Relaxed structures: Re3B

Hydrostatic pressure was applied to Re3B. The atoms and the lattice relaxed at each pressure.

Re3B (Cmcm), unstable to distortion according to a learned potential, relaxed in AM05 (VASP):
{"group": "Cmcm", "cell": {"a": 2.877, "b": 9.315, "c": 7.257}, "sites": [["B", "4c", 0, 0.2545, 0.25], ["Re", "4c", 0, 0.4249, 0.75], ["Re", "8f", 0, 0.1329, 0.5644]]}

Re3B (Cmcm), at 3 GPa, relaxed in PBE (our DFT code):
{"group": "Cmcm", "cell": {"a": 2.895, "b": 9.375, "c": 7.322}, "sites": [["B", "4c", 0, 0.2548, 0.25], ["Re", "4c", 0, 0.4238, 0.75], ["Re", "8f", 0, 0.1331, 0.5654]]}

Re3B (Cmcm), at 3 GPa, relaxed in r2SCAN (our DFT code):
{"group": "Cmcm", "cell": {"a": 2.887, "b": 9.322, "c": 7.266}, "sites": [["B", "4c", 0, 0.2543, 0.25], ["Re", "4c", 0, 0.4243, 0.75], ["Re", "8f", 0, 0.1334, 0.5648]]}

Re3B (Cmcm), at 6 GPa, relaxed in PBE (our DFT code):
{"group": "Cmcm", "cell": {"a": 2.888, "b": 9.352, "c": 7.302}, "sites": [["B", "4c", 0, 0.2547, 0.25], ["Re", "4c", 0, 0.424, 0.75], ["Re", "8f", 0, 0.1331, 0.5653]]}

Re3B (Cmcm), at 6 GPa, relaxed in r2SCAN (our DFT code):
{"group": "Cmcm", "cell": {"a": 2.88, "b": 9.3, "c": 7.247}, "sites": [["B", "4c", 0, 0.2542, 0.25], ["Re", "4c", 0, 0.4244, 0.75], ["Re", "8f", 0, 0.1334, 0.5646]]}

Re3B (Cmcm), at 9 GPa, relaxed in PBE (our DFT code):
{"group": "Cmcm", "cell": {"a": 2.881, "b": 9.329, "c": 7.282}, "sites": [["B", "4c", 0, 0.2546, 0.25], ["Re", "4c", 0, 0.4241, 0.75], ["Re", "8f", 0, 0.1332, 0.5651]]}

Re3B (Cmcm), at 9 GPa, relaxed in AM05 (VASP):
{"group": "Cmcm", "cell": {"a": 2.858, "b": 9.253, "c": 7.203}, "sites": [["B", "4c", 0, 0.2543, 0.25], ["Re", "4c", 0, 0.4254, 0.75], ["Re", "8f", 0, 0.1331, 0.564]]}

Re3B (Cmcm), at 9 GPa, relaxed in r2SCAN (our DFT code):
{"group": "Cmcm", "cell": {"a": 2.874, "b": 9.279, "c": 7.229}, "sites": [["B", "4c", 0, 0.2542, 0.25], ["Re", "4c", 0, 0.4246, 0.75], ["Re", "8f", 0, 0.1335, 0.5645]]}
